Relaxed structures: CoFe

In CoFe, every Fe atom was replaced by Al or Ti. Each began in the structure of CoFe, and the atoms and the lattice relaxed within its symmetry.

CoTi (Pm-3m), spin-polarized, relaxed in PBEsol (GPAW):
{"group": "Pm-3m", "cell": {"a": 2.944}, "sites": [["Co", "1b", 0.5, 0.5, 0.5], ["Ti", "1a", 0, 0, 0]]}

CoAl (Pm-3m), held on the lattice of CoFe, spin-polarized, relaxed in PBEsol (GPAW):
{"group": "Pm-3m", "cell": {"a": 2.81}, "sites": [["Al", "1a", 0, 0, 0], ["Co", "1b", 0.5, 0.5, 0.5]]}

CoAl (Pm-3m), held on the lattice of CoFe, spin-polarized, relaxed in r2SCAN (VASP):
{"group": "Pm-3m", "cell": {"a": 2.837}, "sites": [["Al", "1a", 0, 0, 0], ["Co", "1b", 0.5, 0.5, 0.5]]}
